Relaxed structures: BaPd3Ga2

One point defect at a time was put into BaPd3Ga2: Ga vacancy; Ba vacancy. The perfect cell has 36 atoms. Its lattice was held, and the atoms relaxed.

BaPd3Ga2 (P6/mmm), relaxed in r2SCAN:
{"group": "P6/mmm", "cell": {"a": 5.792, "c": 3.971}, "sites": [["Ba", "1a", 0, 0, 0], ["Ga", "2c", "1/3", "2/3", 0], ["Pd", "3g", 0, 0.5, 0.5]]}

A neutral Ga vacancy in BaPd3Ga2 (P6/mmm), 36-atom cell, relaxed in r2SCAN:
{"group": "R32", "cell": {"a": 10.031, "c": 23.823}, "sites": [["Ba", "9d", 0, 0.3085, 0], ["Ba", "9e", 0, 0.334, 0.5], ["Ga", "3b", 0, 0, 0.5], ["Ga", "6c", 0, 0, 0.165], ["Ga", "6c", 0, 0, 0.3331], ["Ga", "9d", 0, 0.6545, 0], ["Ga", "9e", 0, 0.667, 0.5], ["Pd", "18f", 0.0001, 0.8309, 0.0842], ["Pd", "18f", 0.0032, 0.8357, 0.4168], ["Pd", "18f", 0.0033, 0.8359, 0.2493]]}

A neutral Ga vacancy in BaPd3Ga2 (P6/mmm), 36-atom cell, relaxed in PBEsol:
{"group": "R32", "cell": {"a": 9.894, "c": 23.8}, "sites": [["Ba", "9d", 0, 0.3337, 0], ["Ba", "9e", 0, 0.3097, 0.5], ["Ga", "3a", 0, 0, 0], ["Ga", "6c", 0, 0, 0.1668], ["Ga", "6c", 0, 0, 0.335], ["Ga", "9d", 0, 0.666, 0], ["Ga", "9e", 0, 0.655, 0.5], ["Pd", "18f", 0, 0.8319, 0.4166], ["Pd", "18f", 0.0027, 0.8356, 0.7493], ["Pd", "18f", 0.0027, 0.8353, 0.917]]}

A neutral Ba vacancy in BaPd3Ga2 (P6/mmm), 36-atom cell, relaxed in r2SCAN:
{"group": "R-3m", "cell": {"a": 10.031, "c": 23.823}, "sites": [["Ba", "3b", 0, 0, 0.5], ["Ba", "6c", 0, 0, 0.1443], ["Ba", "6c", 0, 0, 0.3275], ["Ga", "18f", 0, 0.3102, 0], ["Ga", "18g", 0, 0.3302, 0.5], ["Pd", "18h", 0.0006, 0.5003, 0.0798], ["Pd", "18h", 0.0068, 0.5034, 0.2493], ["Pd", "18h", 0.0079, 0.5039, 0.419]]}

A neutral Ba vacancy in BaPd3Ga2 (P6/mmm), 36-atom cell, relaxed in PBEsol:
{"group": "R-3m", "cell": {"a": 9.894, "c": 23.8}, "sites": [["Ba", "3b", 0, 0, 0.5], ["Ba", "6c", 0, 0, 0.1473], ["Ba", "6c", 0, 0, 0.3284], ["Ga", "18f", 0, 0.3105, 0], ["Ga", "18g", 0, 0.33, 0.5], ["Pd", "18h", 0.0005, 0.5002, 0.0797], ["Pd", "18h", 0.006, 0.503, 0.2492], ["Pd", "18h", 0.007, 0.5035, 0.4189]]}
